Orthorhombic PtAuCuZn from first principles

This crystal was derived from RhAuCuZn (Pmmm) by replacing Rh by Pt.

The geometry is from PBEsol (our DFT code, 420 eV cutoff) under symmetry constraints. Values from the machine-learned potential SevenNet-l3i5 follow a separate relaxation.

Computing times, on virtual CPUs of a shared AMD EPYC server
Method | k-points | One run
PBEsol (our DFT code) | 10×9×9 | 40 s on 1 CPU
r2SCAN (our DFT code) | 10×9×9 | 55 s on 1 CPU
rMS-RPBEl (VASP) | 10×9×9 | not given
HSE06 (our DFT code) | 8×7×7 | 47 s on 2 CPUs
SevenNet-l3i5 | n/a | under 1 s on 1 CPU
One run is the wall time to compute the 4-atom cell from scratch, at fixed geometry with those k-points, plus any analysis of its bands, orbitals and charges, which differs between methods.

The plasma energy is the unscreened one, from the bands' slopes on the Fermi surface, which was sampled on a fine grid of its own, and not on the k-mesh. It is not the plasmon's energy, which is shifted by transitions between bands. Among metals that have been measured, Drude fits to optical data mostly come within 10% of such values for simple and noble metals. They are up to about 40% lower for transition metals and their compounds, and lower still for strongly correlated ones. The mean over directions is a root mean square. Spin-orbit coupling can matter with Au and Pt: in tests on metals with 5d elements, it lowered the plasma energy by 5% typically and 17% at most. The resistivity is only the part that phonons cause in a perfect, ordered crystal, by the Boltzmann equation with harmonic phonons and no thermal expansion. In tests, half of 74 compounds measured 1.1 to 2 times r2SCAN's value, or 1.2 to 2.1 times PBEsol's, in part from their defects. A quarter measured more, carbides often several times as much, and a few about a third less than was computed. Spin-orbit coupling is left out, and can matter with Au or Pt: in tests with Ta, W, Re, Ir and Pt, leaving it out put the resistivity 4 to 36% low. The mean over directions is the inverse of the mean conductivity, and is near a polycrystal's value.

data_PtAuCuZn
_symmetry_space_group_name_H-M 'Pmmm'
_symmetry_Int_Tables_number 47
_cell_length_a 3.63
_cell_length_b 3.886
_cell_length_c 3.994
_cell_angle_alpha 90
_cell_angle_beta 90
_cell_angle_gamma 90
loop_
_atom_site_label
_atom_site_fract_x
_atom_site_fract_y
_atom_site_fract_z
Cu1 0.5 0 0.5
Zn1 0.5 0.5 0
Pt1 0 0 0
Au1 0 0.5 0.5

Method | Formation energy (eV/atom) | Volume per atom (Å³) | Resistivity from phonons at 300 K (mean over directions), in μΩ cm | Drude plasma energy (mean over directions), in eV
PBEsol | −0.300 | 14.09 | 4.97 | 5.86
SevenNet-l3i5 | −0.284 | 14.84 | n/a | n/a

It has no band gap in PBEsol. It has none in HSE06 either.

At 0 K, PBEsol finds no imaginary vibration in a supercell of 192 atoms, though SevenNet-l3i5 finds a vibration that is very soft or unstable.